Pb2RuSnO6 (P4/mmm)

This crystal was modelled from Sr2RuSnO6 (P4/mmm; itself made from SrRuO3 by substitution) by replacing Sr by Pb.

The DFT code relaxed the cell in PBE, with the DFT code's soft PAW datasets, plane waves to 420 eV, Gaussian smearing of 0.1 eV. That geometry also served for the hybrid HSE06 and r2SCAN. A copy was also relaxed with the machine-learned potential SevenNet-l3i5.

Computing times, on virtual CPUs of a shared Intel Xeon (Granite Rapids) server
Method | k-points | One run
PBE | 8×8×4 | 2.4 min on 1 CPU
r2SCAN | 8×8×4 | 2.5 min on 2 CPUs
HSE06 | 5×5×2 | 4.2 min on 2 CPUs
SevenNet-l3i5 | n/a | 3.3 s on 1 CPU
One run is the wall time to compute the 10-atom cell from scratch, at fixed geometry with those k-points, plus any analysis of its bands, orbitals and charges, which differs between methods.

A machine-learned potential finds that this structure, once disturbed, distorts and gains at least 47 meV per atom. The density of states is a broadened average over interpolated bands, and can be 20% or more from the value at the Fermi level itself. Bulk Pb2RuSnO6 was computed with parallel spins. At its relaxed geometry under PBE, the lower of two antiparallel starts ends within 15 meV per magnetic atom, so the true order is left open.

data_Pb2RuSnO6
_symmetry_space_group_name_H-M 'P4/mmm'
_symmetry_Int_Tables_number 123
_cell_length_a 4.023
_cell_length_b 4.023
_cell_length_c 8.251
_cell_angle_alpha 90
_cell_angle_beta 90
_cell_angle_gamma 90
loop_
_atom_site_label
_atom_site_fract_x
_atom_site_fract_y
_atom_site_fract_z
O1 0 0.5 0
O2 0 0 0.245
O3 0 0.5 0.5
Pb1 0.5 0.5 0.2425
Ru1 0 0 0
Sn1 0 0 0.5

Formation energy (eV/atom): PBE gives −1.087, SevenNet-l3i5 gives −1.101
Spin moment per atom (μB): PBE gives 0.15, HSE06 gives 0.20, r2SCAN gives 0.20
Volume per atom (Å³): PBE gives 13.35, SevenNet-l3i5 gives 13.37
Density of states at E_F (states/eV per atom): PBE gives 0.34, r2SCAN gives 0.22

It has no band gap in PBE.

At 0 K, SevenNet-l3i5 finds it unstable, with imaginary vibration at the zone centre (down to 99i cm⁻¹).